Relaxed structures: PtCu3

In PtCu3, every Cu atom was replaced by Ru or Ag. Each began in the structure of PtCu3, and the atoms and the lattice relaxed within its symmetry.

PtCu3 (Pmmm), relaxed in PBEsol (our DFT code):
{"group": "Pmmm", "cell": {"a": 2.682, "b": 3.527, "c": 5.228}, "sites": [["Cu", "1c", 0, 0, 0.5], ["Cu", "2t", 0.5, 0.5, 0.2614], ["Pt", "1a", 0, 0, 0]]}

PtRu3 (Pmmm), relaxed in PBEsol (our DFT code):
{"group": "Pmmm", "cell": {"a": 2.68, "b": 3.808, "c": 5.385}, "sites": [["Pt", "1a", 0, 0, 0], ["Ru", "1c", 0, 0, 0.5], ["Ru", "2t", 0.5, 0.5, 0.2605]]}

PtRu3 (Pmmm), relaxed in r2SCAN (our DFT code):
{"group": "Pmmm", "cell": {"a": 2.69, "b": 3.829, "c": 5.414}, "sites": [["Pt", "1a", 0, 0, 0], ["Ru", "1c", 0, 0, 0.5], ["Ru", "2t", 0.5, 0.5, 0.2617]]}

PtAg3 (Pmmm), relaxed in r2SCAN (our DFT code):
{"group": "Pmmm", "cell": {"a": 2.844, "b": 4.098, "c": 5.717}, "sites": [["Ag", "1c", 0, 0, 0.5], ["Ag", "2t", 0.5, 0.5, 0.246], ["Pt", "1a", 0, 0, 0]]}

PtAg3 (Pmmm), relaxed in LDA (SIESTA):
{"group": "Pmmm", "cell": {"a": 2.784, "b": 4.012, "c": 5.617}, "sites": [["Ag", "1c", 0, 0, 0.5], ["Ag", "2t", 0.5, 0.5, 0.2467], ["Pt", "1a", 0, 0, 0]]}

PtRu3 (Pmmm), held on the lattice of PtCu3, relaxed in PBEsol (our DFT code):
{"group": "Pmmm", "cell": {"a": 2.682, "b": 3.527, "c": 5.228}, "sites": [["Pt", "1a", 0, 0, 0], ["Ru", "1c", 0, 0, 0.5], ["Ru", "2t", 0.5, 0.5, 0.2583]]}

PtRu3 (Pmmm), held on the lattice of PtCu3, relaxed in r2SCAN (our DFT code):
{"group": "Pmmm", "cell": {"a": 2.698, "b": 3.544, "c": 5.245}, "sites": [["Pt", "1a", 0, 0, 0], ["Ru", "1c", 0, 0, 0.5], ["Ru", "2t", 0.5, 0.5, 0.2587]]}
